Relaxed structures: Pb2SnS3

In Pb2SnS3, every Pb atom was replaced by Cu or Cd. Each began in the structure of Pb2SnS3, and the atoms and the lattice relaxed within its symmetry.

Pb2SnS3 (Immm), relaxed in r2SCAN:
{"group": "Immm", "cell": {"a": 4.186, "b": 5.925, "c": 12.568}, "sites": [["Pb", "4j", 0, 0.5, 0.1672], ["S", "2c", 0, 0, 0.5], ["S", "4i", 0, 0, 0.1615], ["Sn", "2b", 0, 0.5, 0.5]]}

Cu2SnS3 (Immm), unstable to distortion according to a learned potential, relaxed in PBEsol:
{"group": "Immm", "cell": {"a": 3.576, "b": 5.177, "c": 10.605}, "sites": [["Cu", "4i", 0, 0, 0.338], ["S", "2d", 0, 0.5, 0], ["S", "4j", 0, 0.5, 0.317], ["Sn", "2a", 0, 0, 0]]}

Cd2SnS3 (Immm), held on the lattice of Pb2SnS3, relaxed in r2SCAN:
{"group": "Immm", "cell": {"a": 4.186, "b": 5.926, "c": 12.567}, "sites": [["Cd", "4i", 0, 0, 0.3288], ["S", "2d", 0, 0.5, 0], ["S", "4j", 0, 0.5, 0.321], ["Sn", "2a", 0, 0, 0]]}

Cd2SnS3 (Immm), held on the lattice of Pb2SnS3, relaxed in PBEsol:
{"group": "Immm", "cell": {"a": 4.132, "b": 5.85, "c": 12.408}, "sites": [["Cd", "4j", 0, 0.5, 0.1702], ["S", "2c", 0, 0, 0.5], ["S", "4i", 0, 0, 0.1782], ["Sn", "2b", 0, 0.5, 0.5]]}
